Relaxed structures: NaBi

The outermost plane of Na on both faces of a (110) film of NaBi was replaced by Li, Ag or Cd. The film has 10 atoms in its cell. They relaxed, at the in-plane lattice that an earlier step gave it.

A (110) film of NaBi, about 12 Å thick ({100} on the underlying cubic axes), relaxed in PBEsol (GPAW):
10
Lattice="4.8439 0 0 0 4.7888 0 0 0 22.5815" pbc="T T F"
Na 2.422 0 6.16
Bi 0 2.394 6.574
Bi 0 0 8.755
Na 2.422 2.394 8.857
Na 2.422 0 11.291
Bi 0 2.394 11.291
Na 2.422 2.394 13.724
Bi 0 0 13.827
Bi 0 2.394 16.007
Na 2.422 0 16.422

A (110) film of NaBi, about 12 Å thick ({100} on the underlying cubic axes), with Li for the outermost Na, relaxed in PBEsol (GPAW):
10
Lattice="4.8439 0 0 0 4.7888 0 0 0 23.1981" pbc="T T F"
Bi 0 2.394 6.805
Li 2.422 0 6.93
Bi 0 0 8.966
Na 2.422 2.394 9.196
Na 2.422 0 11.599
Bi 0 2.394 11.599
Na 2.422 2.394 14.002
Bi 0 0 14.232
Li 2.422 0 16.268
Bi 0 2.394 16.393

A (110) film of NaBi, about 12 Å thick ({100} on the underlying cubic axes), with Ag for the outermost Na, relaxed in PBEsol (GPAW):
10
Lattice="4.8439 0 0 0 4.7888 0 0 0 23.1981" pbc="T T F"
Bi 0 2.394 6.717
Ag 2.422 0 7.266
Bi 0 0 8.915
Na 2.422 2.394 9.184
Na 2.422 0 11.599
Bi 0 2.394 11.599
Na 2.422 2.394 14.014
Bi 0 0 14.283
Ag 2.422 0 15.932
Bi 0 2.394 16.481

A (110) film of NaBi, about 12 Å thick ({100} on the underlying cubic axes), with Cd for the outermost Na, relaxed in PBEsol (GPAW):
10
Lattice="4.8439 0 0 0 4.7888 0 0 0 23.1981" pbc="T T F"
Bi 0 2.394 6.804
Cd 2.422 0 6.882
Bi 0 0 9.165
Na 2.422 2.394 9.198
Na 2.422 0 11.599
Bi 0 2.394 11.599
Bi 0 0 14.033
Na 2.422 2.394 14.001
Cd 2.422 0 16.316
Bi 0 2.394 16.394
